Relaxed structures: RuAl

Biaxial strain was applied to RuAl in the (110) plane. Positive strain is tensile. The atoms and the rest of the lattice relaxed, so that the only stress is the imposed one.

RuAl (Pm-3m), relaxed in vdW-DF-cx (SIESTA):
{"group": "Pm-3m", "cell": {"a": 2.995}, "sites": [["Al", "1b", 0.5, 0.5, 0.5], ["Ru", "1a", 0, 0, 0]]}

RuAl (Pm-3m), -1% biaxial strain in the (110) plane, relaxed in r2SCAN (our DFT code):
{"group": "Cmmm", "cell": {"a": 4.175, "b": 4.247, "c": 2.952}, "sites": [["Al", "2c", 0, 0.5, 0.5], ["Ru", "2a", 0, 0, 0]]}

RuAl (Pm-3m), -1% biaxial strain in the (110) plane, relaxed in PBEsol (our DFT code):
{"group": "Cmmm", "cell": {"a": 4.166, "b": 4.238, "c": 2.946}, "sites": [["Al", "2c", 0, 0.5, 0.5], ["Ru", "2a", 0, 0, 0]]}

RuAl (Pm-3m), -1% biaxial strain in the (110) plane, relaxed in LDA (VASP):
{"group": "Cmmm", "cell": {"a": 4.144, "b": 4.217, "c": 2.931}, "sites": [["Al", "2c", 0, 0.5, 0.5], ["Ru", "2a", 0, 0, 0]]}

RuAl (Pm-3m), -1% biaxial strain in the (110) plane, relaxed in r2SCAN-L (VASP):
{"group": "Cmmm", "cell": {"a": 4.189, "b": 4.262, "c": 2.962}, "sites": [["Al", "2c", 0, 0.5, 0.5], ["Ru", "2a", 0, 0, 0]]}

RuAl (Pm-3m), -1% biaxial strain in the (110) plane, relaxed in vdW-DF-cx (SIESTA):
{"group": "Cmmm", "cell": {"a": 4.193, "b": 4.266, "c": 2.965}, "sites": [["Al", "2c", 0, 0.5, 0.5], ["Ru", "2a", 0, 0, 0]]}

RuAl (Pm-3m), -0.5% biaxial strain in the (110) plane, relaxed in r2SCAN (our DFT code):
{"group": "Cmmm", "cell": {"a": 4.196, "b": 4.232, "c": 2.967}, "sites": [["Al", "2c", 0, 0.5, 0.5], ["Ru", "2a", 0, 0, 0]]}

RuAl (Pm-3m), -0.5% biaxial strain in the (110) plane, relaxed in PBEsol (our DFT code):
{"group": "Cmmm", "cell": {"a": 4.187, "b": 4.223, "c": 2.961}, "sites": [["Al", "2c", 0, 0.5, 0.5], ["Ru", "2a", 0, 0, 0]]}

RuAl (Pm-3m), -0.5% biaxial strain in the (110) plane, relaxed in LDA (VASP):
{"group": "Cmmm", "cell": {"a": 4.165, "b": 4.202, "c": 2.945}, "sites": [["Al", "2c", 0, 0.5, 0.5], ["Ru", "2a", 0, 0, 0]]}

RuAl (Pm-3m), -0.5% biaxial strain in the (110) plane, relaxed in r2SCAN-L (VASP):
{"group": "Cmmm", "cell": {"a": 4.21, "b": 4.247, "c": 2.977}, "sites": [["Al", "2c", 0, 0.5, 0.5], ["Ru", "2a", 0, 0, 0]]}

RuAl (Pm-3m), -0.5% biaxial strain in the (110) plane, relaxed in vdW-DF-cx (SIESTA):
{"group": "Cmmm", "cell": {"a": 4.214, "b": 4.25, "c": 2.98}, "sites": [["Al", "2c", 0, 0.5, 0.5], ["Ru", "2a", 0, 0, 0]]}

RuAl (Pm-3m), +0.5% biaxial strain in the (110) plane, relaxed in r2SCAN (our DFT code):
{"group": "Cmmm", "cell": {"a": 4.202, "b": 4.238, "c": 2.997}, "sites": [["Al", "2c", 0, 0.5, 0.5], ["Ru", "2a", 0, 0, 0]]}

RuAl (Pm-3m), +0.5% biaxial strain in the (110) plane, relaxed in PBEsol (our DFT code):
{"group": "Cmmm", "cell": {"a": 4.194, "b": 4.229, "c": 2.991}, "sites": [["Al", "2c", 0, 0.5, 0.5], ["Ru", "2a", 0, 0, 0]]}

RuAl (Pm-3m), +0.5% biaxial strain in the (110) plane, relaxed in LDA (VASP):
{"group": "Cmmm", "cell": {"a": 4.171, "b": 4.207, "c": 2.975}, "sites": [["Al", "2c", 0, 0.5, 0.5], ["Ru", "2a", 0, 0, 0]]}

RuAl (Pm-3m), +0.5% biaxial strain in the (110) plane, relaxed in r2SCAN-L (VASP):
{"group": "Cmmm", "cell": {"a": 4.216, "b": 4.252, "c": 3.007}, "sites": [["Al", "2c", 0, 0.5, 0.5], ["Ru", "2a", 0, 0, 0]]}

RuAl (Pm-3m), +0.5% biaxial strain in the (110) plane, relaxed in vdW-DF-cx (SIESTA):
{"group": "Cmmm", "cell": {"a": 4.221, "b": 4.257, "c": 3.01}, "sites": [["Al", "2c", 0, 0.5, 0.5], ["Ru", "2a", 0, 0, 0]]}

RuAl (Pm-3m), +1% biaxial strain in the (110) plane, relaxed in r2SCAN (our DFT code):
{"group": "Cmmm", "cell": {"a": 4.188, "b": 4.259, "c": 3.012}, "sites": [["Al", "2c", 0, 0.5, 0.5], ["Ru", "2a", 0, 0, 0]]}

RuAl (Pm-3m), +1% biaxial strain in the (110) plane, relaxed in PBEsol (our DFT code):
{"group": "Cmmm", "cell": {"a": 4.179, "b": 4.25, "c": 3.005}, "sites": [["Al", "2c", 0, 0.5, 0.5], ["Ru", "2a", 0, 0, 0]]}

RuAl (Pm-3m), +1% biaxial strain in the (110) plane, relaxed in LDA (VASP):
{"group": "Cmmm", "cell": {"a": 4.156, "b": 4.228, "c": 2.99}, "sites": [["Al", "2c", 0, 0.5, 0.5], ["Ru", "2a", 0, 0, 0]]}

RuAl (Pm-3m), +1% biaxial strain in the (110) plane, relaxed in r2SCAN-L (VASP):
{"group": "Cmmm", "cell": {"a": 4.201, "b": 4.273, "c": 3.022}, "sites": [["Al", "2c", 0, 0.5, 0.5], ["Ru", "2a", 0, 0, 0]]}

RuAl (Pm-3m), +1% biaxial strain in the (110) plane, relaxed in vdW-DF-cx (SIESTA):
{"group": "Cmmm", "cell": {"a": 4.206, "b": 4.278, "c": 3.025}, "sites": [["Al", "2c", 0, 0.5, 0.5], ["Ru", "2a", 0, 0, 0]]}

RuAl (Pm-3m), +1% biaxial strain in the (110) plane, other dimensions held, relaxed in r2SCAN (our DFT code):
{"group": "Cmmm", "cell": {"a": 4.217, "b": 4.259, "c": 3.012}, "sites": [["Al", "2c", 0, 0.5, 0.5], ["Ru", "2a", 0, 0, 0]]}

RuAl (Pm-3m), +1% biaxial strain in the (110) plane, other dimensions held, relaxed in PBEsol (our DFT code):
{"group": "Cmmm", "cell": {"a": 4.208, "b": 4.25, "c": 3.005}, "sites": [["Al", "2c", 0, 0.5, 0.5], ["Ru", "2a", 0, 0, 0]]}

RuAl (Pm-3m), +1% biaxial strain in the (110) plane, other dimensions held, relaxed in LDA (VASP):
{"group": "Cmmm", "cell": {"a": 4.186, "b": 4.228, "c": 2.99}, "sites": [["Al", "2c", 0, 0.5, 0.5], ["Ru", "2a", 0, 0, 0]]}

RuAl (Pm-3m), +1% biaxial strain in the (110) plane, other dimensions held, relaxed in r2SCAN-L (VASP):
{"group": "Cmmm", "cell": {"a": 4.231, "b": 4.273, "c": 3.022}, "sites": [["Al", "2c", 0, 0.5, 0.5], ["Ru", "2a", 0, 0, 0]]}

RuAl (Pm-3m), +1% biaxial strain in the (110) plane, other dimensions held, relaxed in vdW-DF-cx (SIESTA):
{"group": "Cmmm", "cell": {"a": 4.236, "b": 4.278, "c": 3.025}, "sites": [["Al", "2c", 0, 0.5, 0.5], ["Ru", "2a", 0, 0, 0]]}
